Tetragonal BeTlAlSe4 from first principles

This crystal was built from BeGaAlSe4 (I-4) by replacing Ga by Tl.

We optimised the atoms and lattice with plane-wave r2SCAN in our DFT code, keeping the symmetry. We then ran the hybrid HSE06 (our DFT code) on the result. For comparison we relaxed it with PBEsol (our DFT code) and the machine-learned potential PET-OMAD-S.

Computing times, on virtual CPUs of a shared AMD EPYC server
Method | k-points | One run
r2SCAN (our DFT code) | 6×6×6 | 63 s on 1 CPU
PBEsol (our DFT code) | 6×6×6 | 49 s on 1 CPU
mBJ (VASP) | 6×6×6 | not given
HSE06 (our DFT code) | 4×4×4 | 48 s on 2 CPUs
DD-r2SCANH (VASP) | 4×4×4 | not given
PET-OMAD-S | n/a | under 1 s on 1 CPU
One run is the wall time to compute the 7-atom cell from scratch, at fixed geometry with those k-points, plus any analysis of its bands, orbitals and charges, which differs between methods. One run of DD-r2SCANH (VASP) leaves out the run for its permittivity.

Spin-orbit coupling is left out of the properties listed below, though the crystal holds Tl.

Tetragonal, I-4 (No. 82), with a = 5.701 Å, c = 10.697 Å
Be 2a (0, 0, 0)
Al 2c (0, 1/2, 1/4)
Tl 2d (1/2, 0, 1/4)
Se 8g (0.219, 0.262, 0.1063)

Be has 4 Se at 2.25 Å; Al has 4 Se at 2.40 Å; Tl has 4 Se at 2.67 Å.

Property | Method and value
Band gap (eV) | r2SCAN gives 1.17, HSE06 gives 1.64, PBEsol gives 0.81
Formation energy (eV/atom) | r2SCAN gives −0.714, PBEsol gives −0.564, PET-OMAD-S gives −0.559
Volume per atom (Å³) | r2SCAN gives 24.83, PBEsol gives 24.13, PET-OMAD-S gives 24.16
Bulk modulus (GPa) | PBEsol gives 41, PET-OMAD-S gives 42
Harmonic-mean electron mass (m_e) | r2SCAN gives 0.172, PBEsol gives 0.131
Harmonic-mean hole mass (m_e) | r2SCAN gives 0.35, PBEsol gives 0.26
Shear modulus (GPa) | PBEsol gives 23, PET-OMAD-S gives 23
Debye temperature from elasticity (K) | PBEsol gives 234, PET-OMAD-S gives 236
Highest TO phonon at Γ (cm⁻¹) | r2SCAN gives 472, PBEsol gives 487, PET-OMAD-S gives 481

In r2SCAN the gap is direct; the valence edge is mainly Se p; the conduction edge is mainly Se p and Tl s.

At 0 K, r2SCAN finds no imaginary vibration at the zone centre.